Relaxed structures: InAlNSb

Films of InAlNSb with (11-20) faces were cut to different thicknesses. Each has the bulk's composition, and bare surfaces. Indices refer to the conventional cell of the ordered crystal (P3m1). The in-plane lattice was held at the bulk's, and all atoms relaxed.

InAlNSb (P3m1), relaxed in vdW-DF-cx (SIESTA):
{"group": "P3m1", "cell": {"a": 3.932, "c": 6.591}, "sites": [["Al", "1a", 0, 0, 0.9409], ["In", "1c", "2/3", "1/3", 0.5692], ["N", "1a", 0, 0, 0.6543], ["Sb", "1c", "2/3", "1/3", 0.1356]]}

The (11-20) surface of InAlNSb (P3m1), 3.9 Å film, relaxed in r2SCAN (VASP):
8
Lattice="6.5237 0 0 0 6.7785 0 0 0 14.9383" pbc="T T F"
Sb 5.622 0.847 5.828
In 3.15 0.847 7.041
Al 0.272 2.542 7.469
N 2.047 2.542 7.469
Al 0.272 5.931 7.469
N 2.047 5.931 7.469
In 3.15 4.236 7.897
Sb 5.622 4.237 9.111

The (11-20) surface of InAlNSb (P3m1), 3.9 Å film, relaxed in vdW-DF-cx (SIESTA):
8
Lattice="6.5911 0 0 0 6.8085 0 0 0 14.9383" pbc="T T F"
Sb 5.682 0.851 5.793
In 3.197 0.851 7.046
Al 0.258 2.553 7.469
N 2.068 2.553 7.469
Al 0.258 5.957 7.469
N 2.068 5.957 7.469
In 3.197 4.255 7.893
Sb 5.682 4.255 9.145

The (11-20) surface of InAlNSb (P3m1), 5.8 Å film, relaxed in r2SCAN (VASP):
12
Lattice="6.5237 0 0 0 6.7785 0 0 0 16.8766" pbc="T T F"
Sb 5.735 1.391 5.945
Al 0.304 5.927 6.714
N 2.079 5.762 6.842
In 3.156 0.775 6.872
Al 0.3 2.026 8.438
N 2.187 2.159 8.438
In 2.685 4.39 8.438
Sb 5.554 4.388 8.438
In 3.156 0.775 10.004
N 2.079 5.762 10.035
Al 0.304 5.927 10.162
Sb 5.735 1.391 10.932

The (11-20) surface of InAlNSb (P3m1), 5.8 Å film, relaxed in vdW-DF-cx (SIESTA):
12
Lattice="6.5911 0 0 0 6.8085 0 0 0 16.8766" pbc="T T F"
Sb 5.799 1.424 5.926
Al 0.298 5.963 6.715
N 2.111 5.766 6.793
In 3.193 0.778 6.86
Al 0.284 2.003 8.438
N 2.21 2.172 8.438
In 2.713 4.415 8.438
Sb 5.607 4.398 8.438
In 3.193 0.778 10.016
N 2.111 5.766 10.084
Al 0.298 5.963 10.162
Sb 5.799 1.424 10.95

The (11-20) surface of InAlNSb (P3m1), 7.8 Å film, relaxed in r2SCAN (VASP):
16
Lattice="6.5237 0 0 0 6.7785 0 0 0 18.8148" pbc="T T F"
Sb 5.736 1.282 5.717
Al 0.313 6.019 6.911
In 3.29 0.845 7.037
N 2.076 5.908 7.182
Al 0.306 2.081 8.107
N 2.166 2.207 8.349
In 2.703 4.39 8.529
Sb 5.592 4.382 8.54
In 2.703 1.001 10.286
Sb 5.592 0.993 10.275
N 2.166 5.596 10.465
Al 0.306 5.471 10.708
N 2.076 2.519 11.632
In 3.29 4.234 11.778
Al 0.313 2.63 11.904
Sb 5.736 4.671 13.098

The (11-20) surface of InAlNSb (P3m1), 7.8 Å film, relaxed in vdW-DF-cx (SIESTA):
16
Lattice="6.5911 0 0 0 6.8085 0 0 0 18.8148" pbc="T T F"
Sb 5.805 1.302 5.678
Al 0.296 6.054 6.926
In 3.343 0.847 7.024
N 2.099 5.928 7.154
Al 0.298 2.079 8.083
N 2.192 2.221 8.344
In 2.733 4.412 8.534
Sb 5.644 4.39 8.567
Sb 5.644 0.986 10.248
In 2.733 1.008 10.281
N 2.192 5.625 10.47
Al 0.298 5.483 10.732
N 2.099 2.524 11.661
In 3.343 4.251 11.791
Al 0.296 2.65 11.889
Sb 5.805 4.706 13.137
